Computed properties of MnNi2Pd3Ge3 (Amm2)

This crystal was built from MnPdGe (P-62m) by replacing 66.7% of the Mn by Ni in an ordered pattern.

PBEsol: plane-wave DFT (Quantum ESPRESSO), gave the structure
SevenNet-0: machine-learned potential, relaxed for itself
r2SCAN: meta-GGA DFT (VASP), at the PBEsol geometry

Computing times, on virtual CPUs of a shared server
Method | k-points | One run
PBEsol (Quantum ESPRESSO) | 5×5×10 | 2.3 min on 16 CPUs
r2SCAN (VASP) | 5×5×10 | not given
SevenNet-0 | n/a | under 1 s on 1 CPU
One run is the wall time to compute the 9-atom cell from scratch, at fixed geometry with those k-points, plus any analysis of its bands, orbitals and charges, which differs between methods.

The density of states is a broadened average over interpolated bands, and can be 20% or more from the value at the Fermi level itself. The formation energy's elemental references include antiferromagnetic fcc Mn. The spins were started parallel, and another order may lie lower.

The crystal is orthorhombic (Amm2). Its primitive cell in extended XYZ format, in Å:
9
Lattice="7.1281 0 0 -3.5641 5.7544 0 0 0 3.0134" pbc="T T T"
Ni 4.849 3.546 1.507
Ni 1.285 2.208 1.507
Mn 4.39 0 1.507
Ge 0.219 0 1.507
Ge 3.535 2.08 0
Ge -0.029 3.675 0
Pd 6.028 1.508 0
Pd 2.464 4.247 0
Pd 2.207 0 0

Property | PBEsol | SevenNet-0 | r2SCAN
Formation energy (eV/atom) | −0.336 | −0.327 | n/a
Spin moment per atom (μB) | 0.43 | n/a | 0.45
Volume per atom (Å³) | 13.73 | 14.30 | n/a
Bulk modulus (GPa) | n/a | 115 | n/a
Density of states within 0.4 eV of E_F (states/eV per atom) | 0.39 | n/a | 0.30

It has no band gap in PBEsol.

At 0 K, SevenNet-0 finds no imaginary vibration in a supercell of 72 atoms. Its PBEsol energy of mixing from MnPdGe and NiPdGe in the P-62m structure is +15 meV/atom.